Relaxed structures: SrPd4Si4

The outermost plane of Pd on both faces of a (100) film of SrPd4Si4 was replaced by Ni, Cu or Pt. The film has 18 atoms in its cell. They relaxed, at the in-plane lattice that an earlier step gave it.

A (100) film of SrPd4Si4, about 8 Å thick (on the ordered crystal's own axes), relaxed in PBEsol:
18
Lattice="8.305 0 0 0 4.5785 0 0 0 20.3205" pbc="T T F"
Pd 1.008 2.289 6.512
Pd 7.423 0 6.635
Si 1.5 0 7.041
Si 7.066 2.289 7.201
Sr 3.992 2.289 8.039
Si 7.469 0 9.018
Si 0.903 2.289 8.975
Pd 1.655 0 9.464
Pd 6.87 2.289 9.68
Pd 5.587 0 10.64
Pd 2.498 2.289 10.857
Si 3.25 0 11.345
Si 4.989 2.289 11.302
Sr 0.161 0 12.282
Si 5.392 0 13.12
Si 2.652 2.289 13.279
Pd 5.034 2.289 13.685
Pd 3.145 0 13.808

A (100) film of SrPd4Si4, about 8 Å thick (on the ordered crystal's own axes), relaxed in r2SCAN:
18
Lattice="8.305 0 0 0 4.5785 0 0 0 20.3205" pbc="T T F"
Pd 1.022 2.289 6.472
Pd 7.423 0 6.61
Si 1.52 0 7.014
Si 7.091 2.289 7.181
Sr 4.008 2.289 8.002
Si 7.46 0 8.997
Si 0.912 2.289 8.955
Pd 1.647 0 9.451
Pd 6.875 2.289 9.669
Pd 5.582 0 10.651
Pd 2.506 2.289 10.869
Si 4.998 2.289 11.323
Si 3.241 0 11.366
Sr 0.144 0 12.319
Si 5.366 0 13.14
Si 2.633 2.289 13.306
Pd 5.035 2.289 13.71
Pd 3.131 0 13.848

A (100) film of SrPd4Si4, about 8 Å thick (on the ordered crystal's own axes), with Ni for the outermost Pd, relaxed in PBEsol:
18
Lattice="8.305 0 0 0 4.5785 0 0 0 20.2896" pbc="T T F"
Ni 7.505 0 6.75
Ni 1.013 2.289 6.679
Si 1.406 0 7.032
Si 7.177 2.289 7.169
Sr 4.021 2.289 8.062
Si 0.905 2.289 8.949
Si 7.445 0 8.97
Pd 1.638 0 9.47
Pd 6.882 2.289 9.682
Pd 5.575 0 10.608
Pd 2.514 2.289 10.819
Si 3.248 0 11.34
Si 5.013 2.289 11.32
Sr 0.131 0 12.228
Si 5.281 0 13.121
Si 2.747 2.289 13.258
Ni 4.953 2.289 13.54
Ni 3.139 0 13.61

A (100) film of SrPd4Si4, about 8 Å thick (on the ordered crystal's own axes), with Ni for the outermost Pd, relaxed in r2SCAN:
18
Lattice="8.305 0 0 0 4.5785 0 0 0 20.2896" pbc="T T F"
Ni 7.546 0 6.736
Ni 1.02 2.289 6.652
Si 1.454 0 6.997
Si 7.194 2.289 7.144
Sr 4.039 2.289 8.021
Si 0.911 2.289 8.926
Si 7.44 0 8.951
Pd 1.631 0 9.46
Pd 6.889 2.289 9.675
Pd 5.568 0 10.614
Pd 2.521 2.289 10.83
Si 5.018 2.289 11.339
Si 3.241 0 11.364
Sr 0.114 0 12.269
Si 5.263 0 13.146
Si 2.699 2.289 13.292
Ni 3.132 0 13.637
Ni 4.911 2.289 13.553

A (100) film of SrPd4Si4, about 8 Å thick (on the ordered crystal's own axes), with Cu for the outermost Pd, relaxed in PBEsol:
18
Lattice="8.305 0 0 0 4.5785 0 0 0 20.2896" pbc="T T F"
Cu 1.329 2.289 6.608
Cu 8.005 0 6.742
Si 2.001 0 6.904
Si 7.408 2.289 7.256
Sr 4.169 2.289 8.075
Si 7.466 0 9.013
Si 0.936 2.289 9
Pd 1.686 0 9.374
Pd 6.882 2.289 9.73
Pd 5.575 0 10.56
Pd 2.466 2.289 10.916
Si 3.216 0 11.29
Si 4.991 2.289 11.276
Sr 8.289 0 12.215
Si 5.049 0 13.034
Si 2.152 2.289 13.386
Cu 4.452 2.289 13.547
Cu 2.823 0 13.682

A (100) film of SrPd4Si4, about 8 Å thick (on the ordered crystal's own axes), with Cu for the outermost Pd, relaxed in r2SCAN:
18
Lattice="8.305 0 0 0 4.5785 0 0 0 20.2896" pbc="T T F"
Cu 1.341 2.289 6.58
Cu 8.026 0 6.728
Si 2.029 0 6.849
Si 7.431 2.289 7.246
Sr 4.193 2.289 8.034
Si 7.462 0 8.999
Si 0.942 2.289 8.988
Pd 1.691 0 9.353
Pd 6.887 2.289 9.73
Pd 5.571 0 10.56
Pd 2.462 2.289 10.937
Si 3.21 0 11.301
Si 4.996 2.289 11.29
Sr 8.265 0 12.256
Si 5.027 0 13.044
Si 2.124 2.289 13.44
Cu 4.431 2.289 13.561
Cu 2.811 0 13.71

A (100) film of SrPd4Si4, about 8 Å thick (on the ordered crystal's own axes), with Pt for the outermost Pd, relaxed in PBEsol:
18
Lattice="8.305 0 0 0 4.5785 0 0 0 20.2896" pbc="T T F"
Pt 1.023 2.289 6.577
Pt 7.492 0 6.69
Si 1.604 0 6.969
Si 7.018 2.289 7.116
Sr 3.964 2.289 7.976
Si 0.869 2.289 9.018
Si 7.503 0 9.06
Pd 1.666 0 9.437
Pd 6.836 2.289 9.63
Pd 5.621 0 10.659
Pd 2.487 2.289 10.852
Si 4.955 2.289 11.23
Si 3.284 0 11.272
Sr 0.188 0 12.314
Si 5.439 0 13.174
Si 2.548 2.289 13.321
Pt 4.966 2.289 13.6
Pt 3.129 0 13.713

A (100) film of SrPd4Si4, about 8 Å thick (on the ordered crystal's own axes), with Pt for the outermost Pd, relaxed in r2SCAN:
18
Lattice="8.305 0 0 0 4.5785 0 0 0 20.2896" pbc="T T F"
Pt 1.023 2.289 6.547
Pt 7.487 0 6.675
Si 1.619 0 6.929
Si 7.027 2.289 7.085
Sr 3.977 2.289 7.935
Si 7.501 0 9.047
Si 0.874 2.289 9.002
Pd 1.665 0 9.422
Pd 6.842 2.289 9.621
Pd 5.616 0 10.669
Pd 2.487 2.289 10.868
Si 4.957 2.289 11.242
Si 3.279 0 11.287
Sr 0.176 0 12.355
Si 5.43 0 13.205
Si 2.534 2.289 13.361
Pt 4.97 2.289 13.615
Pt 3.13 0 13.742
